Relaxed structures: CaCoNiGe2

Films of CaCoNiGe2 with (100) faces were cut to different thicknesses. Each has the bulk's composition, and bare surfaces. The in-plane lattice was held at the bulk's, and all atoms relaxed.

The (100) surface of CaCoNiGe2 (I-4m2), 4.0 Å film, spin-polarized, relaxed in r2SCAN:
10
Lattice="10.0708 0 0 0 4.0247 0 0 0 14.9789" pbc="T T F"
Ge 1.145 2.012 6.023
Co 2.337 0 6.414
Ge 8.683 2.012 6.57
Ca 5.308 2.012 6.655
Ni 7.704 0 7.19
Ni 2.669 2.012 7.789
Ca 0.273 0 8.323
Ge 3.647 0 8.409
Co 7.373 2.012 8.565
Ge 6.18 0 8.956

The (100) surface of CaCoNiGe2 (I-4m2), 4.0 Å film, spin-polarized, relaxed in PBEsol (doubtful: this method may have relaxed the cell to another structure than the given one):
10
Lattice="10.1268 0 0 0 3.9577 0 0 0 14.9789" pbc="T T F"
Ge 8.803 1.979 6.177
Ge 1.378 1.979 6.282
Ni 7.738 0 6.716
Ca 5.019 1.979 6.707
Co 2.38 0 6.921
Co 7.443 1.979 8.058
Ca 10.082 0 8.272
Ni 2.674 1.979 8.263
Ge 6.441 0 8.696
Ge 3.74 0 8.802

The (100) surface of CaCoNiGe2 (I-4m2), 5.9 Å film, spin-polarized, relaxed in r2SCAN (doubtful):
15
Lattice="10.0708 0 0 0 4.0247 0 0 0 16.9578" pbc="T T F"
Ge 1.359 2.012 6.335
Ge 8.705 2.012 6.436
Ca 5.038 2.012 6.47
Co 2.425 0 6.652
Ni 7.719 0 6.812
Ca 0.07 0 8.479
Ge 3.73 0 8.479
Ge 6.22 0 8.479
Ni 2.495 2.012 8.479
Co 7.49 2.012 8.479
Ni 7.719 0 10.146
Co 2.425 0 10.306
Ca 5.038 2.012 10.487
Ge 8.705 2.012 10.522
Ge 1.359 2.012 10.622

The (100) surface of CaCoNiGe2 (I-4m2), 5.9 Å film, spin-polarized, relaxed in PBEsol:
15
Lattice="10.1268 0 0 0 3.9577 0 0 0 16.9578" pbc="T T F"
Ge 1.399 1.979 6.325
Ca 4.976 1.979 6.451
Ge 8.797 1.979 6.459
Co 2.411 0 6.74
Ni 7.757 0 6.809
Ca 0.063 0 8.479
Ge 3.798 0 8.479
Ge 6.264 0 8.479
Ni 2.548 1.979 8.479
Co 7.535 1.979 8.479
Ni 7.757 0 10.149
Co 2.411 0 10.218
Ca 4.976 1.979 10.507
Ge 8.797 1.979 10.498
Ge 1.399 1.979 10.633

The (100) surface of CaCoNiGe2 (I-4m2), 7.9 Å film, spin-polarized, relaxed in r2SCAN:
20
Lattice="10.0708 0 0 0 4.0247 0 0 0 18.9368" pbc="T T F"
Ge 1.391 2.012 6.254
Ge 8.596 2.012 6.327
Ca 5.117 2.012 6.517
Co 2.476 0 6.635
Ni 7.625 0 6.751
Ca 10.063 0 8.274
Ni 2.533 2.012 8.375
Co 7.517 2.012 8.448
Ge 3.745 0 8.541
Ge 6.326 0 8.612
Ge 1.29 2.012 10.325
Ge 8.78 2.012 10.395
Co 2.482 0 10.489
Ni 7.568 0 10.561
Ca 5.028 2.012 10.662
Ni 2.589 2.012 12.186
Co 7.511 2.012 12.302
Ca 0.082 0 12.42
Ge 3.561 0 12.609
Ge 6.426 0 12.683

The (100) surface of CaCoNiGe2 (I-4m2), 7.9 Å film, spin-polarized, relaxed in PBEsol:
20
Lattice="10.1268 0 0 0 3.9577 0 0 0 18.9368" pbc="T T F"
Ge 1.505 1.979 6.319
Ge 8.775 1.979 6.351
Ca 4.883 1.979 6.544
Ni 7.725 0 6.737
Co 2.475 0 6.847
Ca 0.044 0 8.272
Co 7.53 1.979 8.384
Ge 6.307 0 8.506
Ni 2.55 1.979 8.538
Ge 3.777 0 8.686
Ge 8.84 1.979 10.251
Ni 7.613 0 10.399
Ge 1.244 1.979 10.431
Co 2.467 0 10.553
Ca 5.107 1.979 10.665
Co 7.539 1.979 12.089
Ni 2.661 1.979 12.2
Ca 9.946 0 12.392
Ge 3.712 0 12.586
Ge 6.568 0 12.618
